Relaxed structures: Sr2Pt3AuGa4

In Sr2Pt3AuGa4, one Ga atom in 12 (site 2 of 3) was replaced by Al or Si. All runs used one cell of 30 atoms, in which the atoms and the lattice relaxed.

Sr2Pt3AuGa4 (C222), relaxed in r2SCAN:
{"group": "C222", "cell": {"a": 6.304, "b": 6.369, "c": 10.066}, "sites": [["Au", "2b", 0, 0.5, 0], ["Ga", "2c", 0, 0.5, 0.5], ["Ga", "2d", 0, 0, 0.5], ["Ga", "4k", 0.25, 0.25, 0.8732], ["Pt", "2a", 0, 0, 0], ["Pt", "4k", 0.25, 0.25, 0.6241], ["Sr", "4k", 0.25, 0.25, 0.249]]}

Sr2Pt3AuGa4 (C222), relaxed in PBEsol:
{"group": "C222", "cell": {"a": 6.231, "b": 6.285, "c": 10.119}, "sites": [["Au", "2b", 0, 0.5, 0], ["Ga", "2c", 0, 0.5, 0.5], ["Ga", "2d", 0, 0, 0.5], ["Ga", "4k", 0.25, 0.25, 0.8717], ["Pt", "2a", 0, 0, 0], ["Pt", "4k", 0.25, 0.25, 0.6253], ["Sr", "4k", 0.25, 0.25, 0.2493]]}

Al substituting for Ga (site 2 of 3) in Sr2Pt3AuGa4 (C222), 1 in 12, relaxed in r2SCAN:
{"group": "C222", "cell": {"a": 6.282, "b": 19.02, "c": 10.137}, "sites": [["Al", "2d", 0, 0, 0.5], ["Au", "2b", 0, 0.5, 0], ["Au", "4g", 0, 0.169, 0], ["Ga", "2c", 0, 0.5, 0.5], ["Ga", "4h", 0, 0.1644, 0.5], ["Ga", "4h", 0, 0.335, 0.5], ["Ga", "4k", 0.25, 0.25, 0.1313], ["Ga", "8l", 0.2484, 0.0841, 0.8745], ["Pt", "2a", 0, 0, 0], ["Pt", "4g", 0, 0.3322, 0], ["Pt", "4k", 0.25, 0.25, 0.379], ["Pt", "8l", 0.2475, 0.0816, 0.6262], ["Sr", "4k", 0.25, 0.25, 0.7482], ["Sr", "8l", 0.2485, 0.4165, 0.2467]]}

Al substituting for Ga (site 2 of 3) in Sr2Pt3AuGa4 (C222), 1 in 12, relaxed in PBEsol:
{"group": "C222", "cell": {"a": 6.209, "b": 18.797, "c": 10.176}, "sites": [["Al", "2d", 0, 0, 0.5], ["Au", "2b", 0, 0.5, 0], ["Au", "4g", 0, 0.1694, 0], ["Ga", "2c", 0, 0.5, 0.5], ["Ga", "4h", 0, 0.1642, 0.5], ["Ga", "4h", 0, 0.3354, 0.5], ["Ga", "4k", 0.25, 0.25, 0.1336], ["Ga", "8l", 0.2486, 0.0844, 0.8737], ["Pt", "2a", 0, 0, 0], ["Pt", "4g", 0, 0.3317, 0], ["Pt", "4k", 0.25, 0.25, 0.3788], ["Pt", "8l", 0.2478, 0.0815, 0.6276], ["Sr", "4k", 0.25, 0.25, 0.7473], ["Sr", "8l", 0.2488, 0.4166, 0.2467]]}

Si substituting for Ga (site 2 of 3) in Sr2Pt3AuGa4 (C222), 1 in 12, relaxed in r2SCAN:
{"group": "C222", "cell": {"a": 6.324, "b": 19.006, "c": 10.028}, "sites": [["Au", "2b", 0, 0.5, 0], ["Au", "4g", 0, 0.167, 0], ["Ga", "2c", 0, 0.5, 0.5], ["Ga", "4h", 0, 0.167, 0.5], ["Ga", "4h", 0, 0.3365, 0.5], ["Ga", "4k", 0.25, 0.25, 0.1295], ["Ga", "8l", 0.2489, 0.4161, 0.8725], ["Pt", "2a", 0, 0, 0], ["Pt", "4g", 0, 0.3319, 0], ["Pt", "4k", 0.25, 0.25, 0.3788], ["Pt", "8l", 0.2391, 0.0794, 0.6211], ["Si", "2d", 0, 0, 0.5], ["Sr", "4k", 0.25, 0.25, 0.7485], ["Sr", "8l", 0.2494, 0.0829, 0.249]]}

Si substituting for Ga (site 2 of 3) in Sr2Pt3AuGa4 (C222), 1 in 12, relaxed in PBEsol:
{"group": "C222", "cell": {"a": 6.249, "b": 18.812, "c": 10.056}, "sites": [["Au", "2b", 0, 0.5, 0], ["Au", "4g", 0, 0.1672, 0], ["Ga", "2c", 0, 0.5, 0.5], ["Ga", "4h", 0, 0.1668, 0.5], ["Ga", "4h", 0, 0.3365, 0.5], ["Ga", "4k", 0.25, 0.25, 0.1312], ["Ga", "8l", 0.2489, 0.416, 0.8713], ["Pt", "2a", 0, 0, 0], ["Pt", "4g", 0, 0.3318, 0], ["Pt", "4k", 0.25, 0.25, 0.3783], ["Pt", "8l", 0.2389, 0.0793, 0.622], ["Si", "2d", 0, 0, 0.5], ["Sr", "4k", 0.25, 0.25, 0.748], ["Sr", "8l", 0.2497, 0.083, 0.2492]]}
